Relaxed structures: CdBiS2Cl

Films of CdBiS2Cl with (001) faces were cut to different thicknesses. Each has the bulk's composition, and bare surfaces. The in-plane lattice was held at the bulk's, and all atoms relaxed.

The (001) surface of CdBiS2Cl (Pnma), 12.5 Å film, relaxed in PBEsol (VASP):
20
Lattice="9.3866 0 0 0 3.9542 0 0 0 24.9526" pbc="T T F"
Bi 2.536 0.989 6.989
Cl 8.686 0.989 7.362
S 4.94 0.989 7.601
S 2.072 2.966 8.632
Cd 8.902 2.966 9.056
Cd 4.767 2.966 9.357
S 6.961 2.966 10.561
S 0.42 0.989 11.061
Cl 3.903 0.989 11.073
Bi 7.551 0.989 12.406
Bi 1.835 2.966 12.546
Cl 5.484 2.966 13.88
S 8.966 2.966 13.892
S 2.426 0.989 14.391
Cd 4.62 0.989 15.595
Cd 0.484 0.989 15.896
S 7.315 0.989 16.32
S 4.446 2.966 17.351
Cl 0.7 2.966 17.59
Bi 6.85 2.966 17.964

The (001) surface of CdBiS2Cl (Pnma), 18.8 Å film, relaxed in PBEsol (VASP):
30
Lattice="9.3866 0 0 0 3.9542 0 0 0 31.2129" pbc="T T F"
Bi 2.656 0.989 6.94
Cl 8.818 0.989 7.4
S 5.052 0.989 7.575
S 2.208 2.966 8.585
Cd 9.073 2.966 9.1
Cd 4.834 2.966 9.34
S 7.048 2.966 10.507
S 0.525 0.989 11.098
Cl 3.969 0.989 11.055
Bi 7.613 0.989 12.313
Bi 1.942 2.966 12.705
Cl 5.425 2.966 13.75
S 8.976 2.966 13.898
S 2.398 0.989 14.555
Cd 4.811 0.989 15.434
Cd 0.118 0.989 15.779
S 7.092 0.989 16.657
S 4.283 2.966 17.315
Cl 0.732 2.966 17.463
Bi 6.635 2.966 18.508
Bi 2.92 0.989 18.9
S 5.218 0.989 20.115
Cl 8.662 0.989 20.158
S 2.355 2.966 20.705
Cd 0.141 2.966 21.873
Cd 4.38 2.966 22.113
S 6.902 2.966 22.628
S 0.359 0.989 23.638
Cl 4.125 0.989 23.813
Bi 7.35 0.989 24.273
